GaNbS4 (P2/m)

GaNbS4 was built from AlNbS4 (P2/m; itself made from PtSe2 by substitution) by replacing Al by Ga.

How was it computed?
The geometry is from PBE+D3(BJ) (VASP, 450 eV cutoff) under symmetry constraints. Single-point runs followed with the hybrid HSEsol (VASP).

Computing times, on virtual CPUs of a shared server
Method | k-points | One run
PBE+D3(BJ) (VASP) | 6×10×6 | 3 min on 1 CPU
HSEsol (VASP) | 4×6×3 | 8.6 min on 12 CPUs
One run is the wall time to compute the 6-atom cell from scratch, at fixed geometry with those k-points, plus any analysis of its bands, orbitals and charges, which differs between methods.

A machine-learned potential finds that this structure, once disturbed, distorts and gains at least 15 meV per atom. The formation energy's elemental references include the S8 molecule.

Where are the atoms?
data_GaNbS4
_symmetry_space_group_name_H-M 'P2/m'
_symmetry_Int_Tables_number 10
_cell_length_a 5.517
_cell_length_b 3.414
_cell_length_c 6.185
_cell_angle_alpha 90
_cell_angle_beta 92.44
_cell_angle_gamma 90
loop_
_atom_site_label
_atom_site_fract_x
_atom_site_fract_y
_atom_site_fract_z
Ga1 0 0.5 0
S1 0.2703 0.5 0.6562
S2 0.2427 0 0.1699
Nb1 0 0 0.5

Nb has 6 S at 2.44 to 2.49 Å; Ga has 6 S at 2.39 to 2.65 Å.

What does the calculation predict?
Band gap (eV): PBE+D3(BJ) gives 0.00, HSEsol gives 0.17
Formation energy (eV/atom): PBE+D3(BJ) gives −0.767
Volume per atom (Å³): PBE+D3(BJ) gives 19.40

It has no band gap in PBE+D3(BJ).